Crystal record: La2Mn2Ni (Cmce)

The starting structure is that of La2Ni3 (Cmce), with the Ni on one of its sites replaced by Mn.

VASP relaxed the atoms and the lattice in PBE, with PBE PAW potentials (Mn_pv, Ni_pv, La), a 520 eV cutoff, Gaussian smearing of 0.1 eV and 6×6×4 k-points along the computed cell's own vectors. The spins are collinear and spin–orbit coupling is left out, so no moment has an orbital part. An atom's moment is the part within a sphere round it, so the atoms' moments needn't add up to the cell's. In a test, such moments on V to Ni lay typically 0.2 to 0.4 μB from measured ordered moments. In a test, a search of spin orders like the one below ended with antiparallel spins for three in four known antiferromagnets, and with parallel ones for seven in eight ferromagnets.

Computing times, on virtual CPUs of a shared Intel Xeon server
Method | k-points | Work | Runs | Total CPU time
PBE (VASP) | 6×6×4 | 1 cell of 10 atoms, relaxed | 7 | 8.6 h
A total includes any relaxation, mostly from another method's geometry, and further runs for band edges, spin states, other properties or references, whose cells and meshes can differ.

The PBE formation energy is against the pure elements, each relaxed by the same method, and has no fitted corrections. In a test on known compounds, such values lay typically 0.05 eV per atom from measured enthalpies, and over 0.18 in one case of ten.

Property | Method and value
Net spin moment of the 10-atom cell | PBE gives 10.62 μB
Formation energy | PBE gives 0.081 eV/atom
Volume | PBE gives 21.16 Å³ per atom

In PBE the state given has parallel spins, and no gap or one of under 0.1 eV. Its spins started with sizes of 4 μB on Mn and 1.5 μB on Ni. The crystal was first relaxed from a start with parallel spins, and two other patterns of signs were then tried at that geometry. The first state is the one given. The nearest other had antiparallel spins that cancel, and lay 20 meV per atom of Mn or Ni above it. An order that wasn't tried may lie lower. The relaxation kept the symmetry of the atoms and their starting spins. Any distortions of under 0.02 Å were then averaged out.

As the formation energy is positive, the crystal is unstable against its elements in this method.

The crystal is orthorhombic, Cmce (No. 64), with a = 5.263 Å, b = 10.346 Å, c = 7.773 Å. These and the sites are of the conventional cell, and the computed one has 10 atoms.

Element | Site | Position | Spin moment in PBE (μB)
Mn | 8e | 1/4, 0.4171, 1/4 | 2.89
Ni | 4a | 0, 0, 0 | 0.44
La | 8f | 0, 0.1572, 0.4044 | −0.26